Relaxed structures: Ga3Al3AsSb5

One point defect at a time was put into Ga3Al3AsSb5: Sb-on-Al antisite (next to 1 As and 3 Sb); Ga vacancy (site 3 of 3); Sb vacancy (site 5 of 5). The perfect cell has 24 atoms. Its lattice was held, and the atoms relaxed.

Ga3Al3AsSb5 (Pm), relaxed in PBEsol (VASP):
{"group": "Pm", "cell": {"a": 7.421, "b": 4.292, "c": 10.487, "beta": 90.17}, "sites": [["Al", "1a", 0.3347, 0, 0.67], ["Al", "1a", 0.6678, 0, 0.3187], ["Al", "1b", 0.5147, 0.5, 0.0097], ["As", "1a", 0.6671, 0, 0.0821], ["Ga", "1a", 0.9866, 0, 0.004], ["Ga", "1b", 0.1658, 0.5, 0.3344], ["Ga", "1b", 0.8315, 0.5, 0.6631], ["Sb", "1a", 0.3361, 0, 0.4156], ["Sb", "1a", 0.9956, 0, 0.7509], ["Sb", "1b", 0.1655, 0.5, 0.0837], ["Sb", "1b", 0.5039, 0.5, 0.7562], ["Sb", "1b", 0.8309, 0.5, 0.4115]]}

A neutral Sb-on-Al antisite (next to 1 As and 3 Sb) in Ga3Al3AsSb5 (Pm), 24-atom cell, relaxed in PBEsol (VASP):
24
Lattice="0 8.5838 0 7.4205 4.2919 0.0109 -0.0154 -4.2919 -10.4873" pbc="T T T"
Al 3.603 -2.165 -10.402
Ga 0.061 0 -10.424
Al 3.603 2.165 -10.402
Ga 0.085 4.292 -10.442
As 2.474 0 -9.836
As 2.47 4.292 -9.672
Sb 6.171 2.142 -9.63
Sb 6.171 6.441 -9.63
Al 2.537 4.292 -7.217
Sb 2.413 0 -7.104
Ga 6.161 2.172 -7.026
Ga 6.161 6.412 -7.026
Sb 1.139 2.388 -6.071
Sb 4.938 4.292 -6.114
Sb 1.139 6.196 -6.071
Sb 5.093 8.584 -6.06
Ga 1.234 2.169 -3.454
Ga 1.234 6.415 -3.454
Al 4.94 4.292 -3.448
Al 4.941 8.584 -3.426
Sb 0.025 0 -2.61
Sb 3.691 2.147 -2.565
Sb 3.691 6.437 -2.565
Sb 0.001 4.292 -2.549

A neutral Sb-on-Al antisite (next to 1 As and 3 Sb) in Ga3Al3AsSb5 (Pm), 24-atom cell, relaxed in r2SCAN (VASP):
24
Lattice="0 8.5998 0 7.4411 4.2999 0.0054 -0.0076 -4.2999 -10.5183" pbc="T T T"
Al 3.62 -2.175 -10.452
Ga 0.061 0 -10.465
Al 3.62 2.175 -10.452
Ga 0.095 4.3 -10.452
As 2.487 0 -9.981
As 2.486 4.3 -9.669
Sb 6.192 2.149 -9.644
Sb 6.192 6.45 -9.644
Sb 2.472 0 -7.196
Al 2.511 4.3 -7.201
Ga 6.197 2.182 -7.032
Ga 6.197 6.418 -7.032
Sb 1.172 2.33 -6.076
Sb 4.94 4.3 -6.128
Sb 1.172 6.269 -6.076
Sb 5.13 8.6 -6.075
Al 4.945 4.3 -3.457
Al 4.948 8.6 -3.46
Ga 1.23 2.173 -3.449
Ga 1.23 6.427 -3.449
Sb 0.014 0 -2.601
Sb 3.702 2.14 -2.585
Sb 3.702 6.46 -2.585
Sb 7.422 8.6 -2.554

A neutral Ga vacancy (site 3 of 3) in Ga3Al3AsSb5 (Pm), 24-atom cell, relaxed in PBEsol (VASP):
23
Lattice="0 8.5838 0 7.4205 4.2919 0.0109 -0.0154 -4.2919 -10.4873" pbc="T T T"
Al 3.581 -2.146 -10.395
Al 3.556 2.146 -10.431
Sb 6.195 2.146 -9.666
As 2.443 -0.008 -9.606
As 2.443 4.3 -9.606
Sb 6.183 6.438 -9.605
Al 2.407 -0.077 -7.101
Al 2.407 4.369 -7.101
Ga 6.288 2.146 -6.979
Ga 6.194 6.438 -6.961
Sb 1.269 2.146 -6.131
Sb 4.914 4.27 -6.113
Sb 4.914 8.606 -6.113
Sb 1.25 6.438 -5.81
Ga 1.181 2.146 -3.465
Al 4.951 4.344 -3.416
Al 4.951 8.531 -3.416
Sb 0.166 -0.239 -2.724
Sb 0.166 4.531 -2.724
Sb 3.379 6.438 -2.655
Sb 3.68 2.146 -2.579
Ga 0.119 4.31 -0.049
Ga 0.119 8.565 -0.049

A neutral Ga vacancy (site 3 of 3) in Ga3Al3AsSb5 (Pm), 24-atom cell, relaxed in r2SCAN (VASP):
23
Lattice="0 8.5998 0 7.4411 4.2999 0.0054 -0.0076 -4.2999 -10.5183" pbc="T T T"
Al 3.595 -2.15 -10.422
Al 3.567 2.15 -10.447
Sb 6.209 2.15 -9.673
As 2.457 -0.007 -9.638
As 2.457 4.307 -9.638
Sb 6.199 6.45 -9.632
Al 2.44 -0.05 -7.134
Al 2.44 4.35 -7.134
Ga 6.273 2.15 -6.982
Ga 6.225 6.45 -6.986
Sb 1.275 2.15 -6.165
Sb 4.932 4.291 -6.142
Sb 4.932 8.609 -6.142
Sb 1.262 6.45 -5.958
Ga 1.208 2.15 -3.498
Al 4.961 4.324 -3.451
Al 4.961 8.575 -3.451
Sb 0.125 -0.168 -2.696
Sb 0.125 4.468 -2.696
Sb 3.691 2.15 -2.577
Sb 3.506 6.45 -2.634
Ga 0.109 4.314 -0.023
Ga 0.109 8.586 -0.023

A neutral Sb vacancy (site 5 of 5) in Ga3Al3AsSb5 (Pm), 24-atom cell, relaxed in PBEsol (VASP):
23
Lattice="0 8.5838 0 7.4205 4.2919 0.0109 -0.0154 -4.2919 -10.4873" pbc="T T T"
Al 3.597 -2.146 -10.415
Ga 0.187 0.013 -10.388
Ga 0.187 4.279 -10.388
As 2.603 0.09 -9.743
As 2.603 4.202 -9.743
Sb 6.238 2.146 -9.582
Sb 6.202 6.438 -9.593
Al 2.516 0.053 -7.22
Al 2.516 4.239 -7.22
Ga 6.159 6.438 -6.951
Ga 6.032 2.146 -6.837
Sb 1.23 6.438 -6.343
Sb 1.249 2.146 -6.188
Sb 4.864 4.373 -5.921
Sb 4.864 8.503 -5.921
Ga 0.862 6.438 -3.709
Ga 1.335 2.146 -3.534
Al 4.741 4.638 -3.15
Al 4.741 8.238 -3.15
Sb 3.778 2.146 -2.576
Sb 7.4 4.368 -2.57
Sb 7.4 8.508 -2.57
Al 3.849 6.438 -0.427
